Relaxed structures: AuCuSn2

In AuCuSn2, one Cu atom in 9 (site 3 of 3) was replaced by Li, Zn or Ag. All runs used one cell of 36 atoms, in which the atoms and the lattice relaxed.

Li substituting for Cu (site 3 of 3) in AuCuSn2 (P3m1), 1 in 9, relaxed in PBEsol:
{"group": "P31m", "cell": {"a": 7.32, "c": 15.832}, "sites": [["Au", "1a", 0, 0, 0.1725], ["Au", "1a", 0, 0, 0.6582], ["Au", "1a", 0, 0, 0.8386], ["Au", "2b", "1/3", "2/3", 0.1694], ["Au", "2b", "1/3", "2/3", 0.658], ["Au", "2b", "1/3", "2/3", 0.8388], ["Cu", "1a", 0, 0, 0.0041], ["Cu", "1a", 0, 0, 0.4915], ["Cu", "2b", "1/3", "2/3", 0.0041], ["Cu", "2b", "1/3", "2/3", 0.3374], ["Cu", "2b", "1/3", "2/3", 0.4926], ["Li", "1a", 0, 0, 0.3357], ["Sn", "3c", 0, 0.3315, 0.0806], ["Sn", "3c", 0, 0.3338, 0.7482], ["Sn", "3c", 0, 0.3369, 0.4167], ["Sn", "3c", 0, 0.6626, 0.2583], ["Sn", "3c", 0, 0.6663, 0.9281], ["Sn", "3c", 0, 0.6667, 0.5677]]}

Zn substituting for Cu (site 3 of 3) in AuCuSn2 (P3m1), 1 in 9, relaxed in PBEsol:
{"group": "P31m", "cell": {"a": 7.356, "c": 15.753}, "sites": [["Au", "1a", 0, 0, 0.1614], ["Au", "1a", 0, 0, 0.3422], ["Au", "1a", 0, 0, 0.8278], ["Au", "2b", "1/3", "2/3", 0.1615], ["Au", "2b", "1/3", "2/3", 0.3419], ["Au", "2b", "1/3", "2/3", 0.8312], ["Cu", "1a", 0, 0, 0.5087], ["Cu", "1a", 0, 0, 0.9954], ["Cu", "2b", "1/3", "2/3", 0.5072], ["Cu", "2b", "1/3", "2/3", 0.6626], ["Cu", "2b", "1/3", "2/3", 0.9964], ["Sn", "3c", 0, 0.3327, 0.4314], ["Sn", "3c", 0, 0.3331, 0.0723], ["Sn", "3c", 0, 0.3427, 0.7412], ["Sn", "3c", 0, 0.658, 0.5834], ["Sn", "3c", 0, 0.6667, 0.2522], ["Sn", "3c", 0, 0.6683, 0.9198], ["Zn", "1a", 0, 0, 0.6623]]}

Ag substituting for Cu (site 3 of 3) in AuCuSn2 (P3m1), 1 in 9, relaxed in PBEsol:
{"group": "P31m", "cell": {"a": 7.342, "c": 15.885}, "sites": [["Ag", "1a", 0, 0, 0.3382], ["Au", "1a", 0, 0, 0.166], ["Au", "1a", 0, 0, 0.6602], ["Au", "1a", 0, 0, 0.8384], ["Au", "2b", "1/3", "2/3", 0.1685], ["Au", "2b", "1/3", "2/3", 0.6586], ["Au", "2b", "1/3", "2/3", 0.8386], ["Cu", "1a", 0, 0, 0.0022], ["Cu", "1a", 0, 0, 0.4976], ["Cu", "2b", "1/3", "2/3", 0.0032], ["Cu", "2b", "1/3", "2/3", 0.3372], ["Cu", "2b", "1/3", "2/3", 0.4931], ["Sn", "3c", 0, 0.3339, 0.0788], ["Sn", "3c", 0, 0.3346, 0.7489], ["Sn", "3c", 0, 0.3439, 0.4177], ["Sn", "3c", 0, 0.6581, 0.2572], ["Sn", "3c", 0, 0.6661, 0.9271], ["Sn", "3c", 0, 0.6662, 0.5699]]}
